Relaxed structures: Sr4PdCuZn2

The Cu and Pd atoms of Sr4PdCuZn2 were arranged in different patterns on the sites that they share. All patterns used one cell of 24 atoms with 6 of these sites, and the atoms and the lattice relaxed.

Sr4PdCuZn2 (P-6m2), relaxed in r2SCAN:
{"group": "P-6m2", "cell": {"a": 4.404, "c": 15.853}, "sites": [["Cu", "1d", "1/3", "2/3", 0.5], ["Pd", "1c", "1/3", "2/3", 0], ["Sr", "2g", 0, 0, 0.3722], ["Sr", "2i", "2/3", "1/3", 0.1293], ["Zn", "1a", 0, 0, 0], ["Zn", "1f", "2/3", "1/3", 0.5]]}

Sr4PdCuZn2 (P-6m2), relaxed in PBEsol:
{"group": "P-6m2", "cell": {"a": 4.357, "c": 15.535}, "sites": [["Cu", "1d", "1/3", "2/3", 0.5], ["Pd", "1c", "1/3", "2/3", 0], ["Sr", "2g", 0, 0, 0.3719], ["Sr", "2i", "2/3", "1/3", 0.1301], ["Zn", "1a", 0, 0, 0], ["Zn", "1f", "2/3", "1/3", 0.5]]}

Sr4PdCuZn2 (P-62m), relaxed in PBEsol:
{"group": "P-62m", "cell": {"a": 7.512, "c": 15.618}, "sites": [["Cu", "1a", 0, 0, 0], ["Cu", "2d", "1/3", "2/3", 0.5], ["Pd", "1b", 0, 0, 0.5], ["Pd", "2c", "1/3", "2/3", 0], ["Sr", "6i", 0, 0.329, 0.3705], ["Sr", "6i", 0, 0.6619, 0.1308], ["Zn", "3f", 0, 0.3266, 0], ["Zn", "3g", 0, 0.6601, 0.5]]}

Sr4PdCuZn2 (P-6), relaxed in PBEsol:
{"group": "P-6", "cell": {"a": 7.509, "c": 15.627}, "sites": [["Cu", "1b", 0, 0, 0.5], ["Cu", "1e", "2/3", "1/3", 0], ["Cu", "1f", "2/3", "1/3", 0.5], ["Pd", "1a", 0, 0, 0], ["Pd", "1c", "1/3", "2/3", 0], ["Pd", "1d", "1/3", "2/3", 0.5], ["Sr", "6l", 0.0039, 0.3373, 0.3706], ["Sr", "6l", 0.0043, 0.6712, 0.1308], ["Zn", "3j", 0.3401, 0.0068, 0], ["Zn", "3k", 0.3334, 0.3269, 0.5]]}
